Relaxed structures: AgAuIn2O4

In AgAuIn2O4, every In atom was replaced by Sc, Ga or Y. Each began in the structure of AgAuIn2O4, and the atoms and the lattice relaxed within its symmetry.

AgAuSc2O4 (P-6m2), held on the lattice of AgAuIn2O4, relaxed in PBEsol:
{"group": "P-6m2", "cell": {"a": 3.296, "c": 12.45}, "sites": [["Ag", "1f", "2/3", "1/3", 0.5], ["Au", "1c", "1/3", "2/3", 0], ["O", "2h", "1/3", "2/3", 0.1665], ["O", "2i", "2/3", "1/3", 0.3299], ["Sc", "2g", 0, 0, 0.2475]]}
